Computed properties of B8As3PSb4 (I-4m2)

This crystal was modelled from Al2AsSb (P-4m2; itself made from AlSb by substitution) by replacing Al by B, then replacing 25% of the As by P in an ordered pattern.

Method
Quantum ESPRESSO relaxed the cell in PBEsol, with GBRV 1.5 ultrasoft PBEsol pseudopotentials, cutoffs of 40 Ry for the orbitals and 320 Ry for the density, and Gaussian smearing of 0.02 eV. That geometry also served for the hybrid HSE06@PBE (GPAW). A copy was also relaxed with the machine-learned potential MACE-MPA-0.

Computing times, on virtual CPUs of a shared server
Method | k-points | One run
PBEsol (Quantum ESPRESSO) | 5×5×5 | not given
GLLB-SC (GPAW) | 5×5×5 | 9.5 min on 2 CPUs
HSE06@PBE (GPAW) | 3×3×3 | 3.5 min on 4 CPUs
MACE-MPA-0 | n/a | under 1 s on 1 CPU
One run is the wall time to compute the 16-atom cell from scratch, at fixed geometry with those k-points, plus any analysis of its bands, orbitals and charges, which differs between methods.

The HSE06@PBE k-mesh misses a band edge, which was reached by a step of 0.08 eV along the PBEsol bands. The formation energy's elemental references include orthorhombic P. In PBEsol, the conduction edge lies off the points of symmetry and was only roughly located, which at times puts the electron mass 10% or more off.

Structure
The crystal is tetragonal, I-4m2 (No. 119), with a = 7.019 Å, c = 9.987 Å. Its sites are B 8i (0, 0.242, 0.111), 8i (0.250, 0, 0.385); P 2a (0, 0, 0); As 4f (1/2, 0, 0.000), 2b (0, 0, 1/2); Sb 8h (0.250, 0.250, 1/4).

Properties
Property | Method and value
Band gap (eV) | PBEsol gives 0.69, HSE06@PBE gives 1.35
Formation energy (eV/atom) | PBEsol gives 0.198, MACE-MPA-0 gives 0.207
Volume per atom (Å³) | PBEsol gives 15.37, MACE-MPA-0 gives 15.75
Bulk modulus (GPa) | MACE-MPA-0 gives 133
Harmonic-mean electron mass (m_e) | PBEsol gives 0.309

In PBEsol the gap is indirect; the valence edge is mainly B p and Sb p.

Stability
At 0 K, MACE-MPA-0 finds no imaginary vibration at the zone centre. In PBEsol it is unstable against its elements.